Crystal record: FeTaO2Te2 (P2/m)

This crystal was modelled from FeTaO2Se2 (Cmmm; itself made from VO2 by substitution) by replacing Se by Te.

How was it computed?
The geometry is from PBEsol (VASP, 520 eV cutoff) under symmetry constraints. Single-point runs followed with LAK (VASP). Values from the machine-learned potential PET-OMat-S follow a separate relaxation.

Computing times, on virtual CPUs of a shared Intel Xeon server
Method | k-points | One run
PBEsol (VASP) | 11×6×3 | 4.1 min on 8 CPUs
LAK (VASP) | 11×6×3 | 7.9 min on 16 CPUs
PET-OMat-S | n/a | under 1 s on 1 CPU
One run is the wall time to compute the 12-atom cell from scratch, at fixed geometry with those k-points, plus any analysis of its bands, orbitals and charges, which differs between methods.

To within 0.02 Å, the relaxed crystal has the higher symmetry Cmmm. In a test of crystals so near a higher symmetry, about one in twenty had stopped over 1 meV per atom short of its minimum. The density of states is a broadened average over interpolated bands, and can be 20% or more from the value at the Fermi level itself. Bulk FeTaO2Te2 was computed with one antiparallel order, which can lower its symmetry. At its relaxed geometry under PBEsol, the parallel order ends about 60 meV per magnetic atom higher, and no other order was tried.

Where are the atoms?
data_FeTaO2Te2
_symmetry_space_group_name_H-M 'P2/m'
_symmetry_Int_Tables_number 10
_cell_length_a 6.011
_cell_length_b 3.102
_cell_length_c 11.311
_cell_angle_alpha 90
_cell_angle_beta 97.9
_cell_angle_gamma 90
loop_
_atom_site_label
_atom_site_fract_x
_atom_site_fract_y
_atom_site_fract_z
O1 0.3445 0.5 0.1556
Fe1 0.5 0.5 0
Te1 0.8233 0 0.1082
Ta1 0.2501 0 0.25
O2 0.1556 0.5 0.3444
Fe2 0 0.5 0.5
Te2 0.3231 0 0.6083

What is known of its stability?
At 0 K, PET-OMat-S finds no imaginary vibration in a supercell of 24 atoms.

What does the calculation predict?
Property | Method and value
Formation energy (eV/atom) | PBEsol gives −1.044
Volume per atom (Å³) | PBEsol gives 17.41, PET-OMat-S gives 18.77
Bulk modulus (GPa) | PET-OMat-S gives 102
Density of states within 0.4 eV of E_F (states/eV per atom) | PBEsol gives 0.63, LAK gives 0.45

It has no band gap in PBEsol, and the states at the Fermi level are mainly Fe d and Ta d. LDA+U in the program GPAW has no result, as it didn't converge within the allowed steps.